Relaxed structures: MgAg

Hydrostatic pressure was applied to MgAg. The atoms and the lattice relaxed at each pressure.

MgAg (Pm-3m), relaxed in PBEsol+D3(BJ) (GPAW):
{"group": "Pm-3m", "cell": {"a": 3.222}, "sites": [["Ag", "1a", 0, 0, 0], ["Mg", "1b", 0.5, 0.5, 0.5]]}

MgAg (Pm-3m), at 2 GPa, relaxed in PBEsol (VASP):
{"group": "Pm-3m", "cell": {"a": 3.253}, "sites": [["Ag", "1a", 0, 0, 0], ["Mg", "1b", 0.5, 0.5, 0.5]]}

MgAg (Pm-3m), at 2 GPa, relaxed in PBEsol+D3(BJ) (GPAW):
{"group": "Pm-3m", "cell": {"a": 3.198}, "sites": [["Ag", "1a", 0, 0, 0], ["Mg", "1b", 0.5, 0.5, 0.5]]}

MgAg (Pm-3m), at 2 GPa, relaxed in r2SCAN+rVV10 (VASP):
{"group": "Pm-3m", "cell": {"a": 3.257}, "sites": [["Ag", "1a", 0, 0, 0], ["Mg", "1b", 0.5, 0.5, 0.5]]}

MgAg (Pm-3m), at 2 GPa, relaxed in vdW-DF-C09 (SIESTA):
{"group": "Pm-3m", "cell": {"a": 3.264}, "sites": [["Ag", "1a", 0, 0, 0], ["Mg", "1b", 0.5, 0.5, 0.5]]}

MgAg (Pm-3m), at 4 GPa, relaxed in PBEsol+D3(BJ) (GPAW):
{"group": "Pm-3m", "cell": {"a": 3.177}, "sites": [["Ag", "1a", 0, 0, 0], ["Mg", "1b", 0.5, 0.5, 0.5]]}

MgAg (Pm-3m), at 4 GPa, relaxed in r2SCAN+rVV10 (VASP):
{"group": "Pm-3m", "cell": {"a": 3.232}, "sites": [["Ag", "1a", 0, 0, 0], ["Mg", "1b", 0.5, 0.5, 0.5]]}

MgAg (Pm-3m), at 4 GPa, relaxed in vdW-DF-C09 (SIESTA):
{"group": "Pm-3m", "cell": {"a": 3.237}, "sites": [["Ag", "1a", 0, 0, 0], ["Mg", "1b", 0.5, 0.5, 0.5]]}

MgAg (Pm-3m), at 6 GPa, relaxed in PBEsol (VASP):
{"group": "Pm-3m", "cell": {"a": 3.206}, "sites": [["Ag", "1a", 0, 0, 0], ["Mg", "1b", 0.5, 0.5, 0.5]]}

MgAg (Pm-3m), at 6 GPa, relaxed in PBEsol+D3(BJ) (GPAW):
{"group": "Pm-3m", "cell": {"a": 3.158}, "sites": [["Ag", "1a", 0, 0, 0], ["Mg", "1b", 0.5, 0.5, 0.5]]}

MgAg (Pm-3m), at 6 GPa, relaxed in r2SCAN+rVV10 (VASP):
{"group": "Pm-3m", "cell": {"a": 3.21}, "sites": [["Ag", "1a", 0, 0, 0], ["Mg", "1b", 0.5, 0.5, 0.5]]}

MgAg (Pm-3m), at 6 GPa, relaxed in vdW-DF-C09 (SIESTA):
{"group": "Pm-3m", "cell": {"a": 3.215}, "sites": [["Ag", "1a", 0, 0, 0], ["Mg", "1b", 0.5, 0.5, 0.5]]}

MgAg (Pm-3m), at 8 GPa, relaxed in PBEsol+D3(BJ) (GPAW):
{"group": "Pm-3m", "cell": {"a": 3.14}, "sites": [["Ag", "1a", 0, 0, 0], ["Mg", "1b", 0.5, 0.5, 0.5]]}

MgAg (Pm-3m), at 8 GPa, relaxed in r2SCAN+rVV10 (VASP):
{"group": "Pm-3m", "cell": {"a": 3.19}, "sites": [["Ag", "1a", 0, 0, 0], ["Mg", "1b", 0.5, 0.5, 0.5]]}

MgAg (Pm-3m), at 8 GPa, relaxed in vdW-DF-C09 (SIESTA):
{"group": "Pm-3m", "cell": {"a": 3.195}, "sites": [["Ag", "1a", 0, 0, 0], ["Mg", "1b", 0.5, 0.5, 0.5]]}
